Relaxed structures: GeSb2Te4

In GeSb2Te4, every Te atom was replaced by S or Se. Each began in the structure of GeSb2Te4, and the atoms and the lattice relaxed within its symmetry.

GeSb2S4 (I-4m2), unstable to distortion according to a learned potential, relaxed in PBEsol (VASP):
{"group": "I-4m2", "cell": {"a": 5.414, "c": 10.705}, "sites": [["Ge", "2a", 0, 0, 0], ["S", "4e", 0, 0, 0.2474], ["S", "4f", 0, 0.5, 0.0021], ["Sb", "2b", 0, 0, 0.5], ["Sb", "2d", 0, 0.5, 0.75]]}

GeSb2Se4 (I-4m2), unstable to distortion according to a learned potential, relaxed in PBEsol (VASP):
{"group": "I-4m2", "cell": {"a": 5.649, "c": 11.142}, "sites": [["Ge", "2a", 0, 0, 0], ["Sb", "2b", 0, 0, 0.5], ["Sb", "2d", 0, 0.5, 0.75], ["Se", "4e", 0, 0, 0.2465], ["Se", "4f", 0, 0.5, 0.0045]]}
